Crystal record: SnCoO2 (Pmmm)

SnCoO2 was built from CdZnO2 (P4/mmm; itself made from ZnO by substitution) by replacing Zn by Co, then replacing Cd by Sn.

PBE: plane-wave DFT (VASP), gave the structure
MS2: meta-GGA DFT (VASP), at the PBE geometry
LDA (VWN): all-electron DFT (FLEUR), at the PBE geometry

Computing times, on virtual CPUs of a shared server
Method | k-points | One run
PBE (VASP) | 12×7×7 | 94 s on 6 CPUs
MS2 (VASP) | 12×7×7 | 8.9 min on 4 CPUs
One run is the wall time to compute the 8-atom cell from scratch, at fixed geometry with those k-points, plus any analysis of its bands, orbitals and charges, which differs between methods.

A machine-learned potential finds that this structure, once disturbed, distorts and gains at least 212 meV per atom. The density of states is a broadened average over interpolated bands, and can be 20% or more from the value at the Fermi level itself. The orbitals' densities at the program's own Fermi level add up to more than the PBE density of states. Two such values in three are over 10% too low, and some by half. PBE often misses the gap of magnetic compounds like this one. Bulk SnCoO2 was computed with one antiparallel order, which can lower its symmetry. At its relaxed geometry under PBE, the parallel order ends about 55 meV per magnetic atom higher, and no other order was tried.

data_SnCoO2
_symmetry_space_group_name_H-M 'Pmmm'
_symmetry_Int_Tables_number 47
_cell_length_a 3.278
_cell_length_b 3.422
_cell_length_c 4.547
_cell_angle_alpha 90
_cell_angle_beta 90
_cell_angle_gamma 90
loop_
_atom_site_label
_atom_site_fract_x
_atom_site_fract_y
_atom_site_fract_z
O1 0 0 0.5
O2 0.5 0.5 0
Co1 0.5 0.5 0.5
Sn1 0 0 0

Property | Method and value
Formation energy (eV/atom) | PBE gives −0.579
Volume per atom (Å³) | PBE gives 12.75
Density of states within 0.4 eV of E_F (states/eV per atom) | PBE gives 0.66, MS2 gives 0.47, LDA (VWN) gives 0.79

It has no band gap in PBE, and the states at the Fermi level are mainly Co d. In GPAW, PBE gives a formation energy of −0.530 eV/atom.

The machine-learned potential SevenNet-l3i5 relaxes the crystal into a higher symmetry, or very nearly so.